Relaxed structures: PtBi

In PtBi, one Bi atom in 16 was replaced by Sb or Pb. All runs used one cell of 32 atoms, in which the atoms and the lattice relaxed.

Sb substituting for Bi in PtBi (P63/mmc), 1 in 16, relaxed in PBEsol (VASP):
{"group": "P-6m2", "cell": {"a": 8.697, "c": 10.977}, "sites": [["Bi", "1b", 0, 0, 0.5], ["Bi", "2i", "2/3", "1/3", 0.2448], ["Bi", "3j", 0.0003, 0.5002, 0], ["Bi", "3k", 0.5014, 0.0028, 0.5], ["Bi", "6n", 0.1671, 0.3342, 0.2516], ["Pt", "2h", "1/3", "2/3", 0.1255], ["Pt", "2h", "1/3", "2/3", 0.3763], ["Pt", "6n", 0.3199, 0.1599, 0.1235], ["Pt", "6n", 0.3349, 0.1674, 0.374], ["Sb", "1a", 0, 0, 0]]}

Pb substituting for Bi in PtBi (P63/mmc), 1 in 16, relaxed in PBEsol (VASP):
{"group": "P-6m2", "cell": {"a": 8.716, "c": 10.968}, "sites": [["Bi", "1b", 0, 0, 0.5], ["Bi", "2i", "2/3", "1/3", 0.2508], ["Bi", "3j", 0.5, 0, 0], ["Bi", "3k", 0.0005, 0.5003, 0.5], ["Bi", "6n", 0.1663, 0.3326, 0.2494], ["Pb", "1a", 0, 0, 0], ["Pt", "2h", "1/3", "2/3", 0.125], ["Pt", "2h", "1/3", "2/3", 0.3746], ["Pt", "6n", 0.3332, 0.1666, 0.3749], ["Pt", "6n", 0.3336, 0.1668, 0.1248]]}
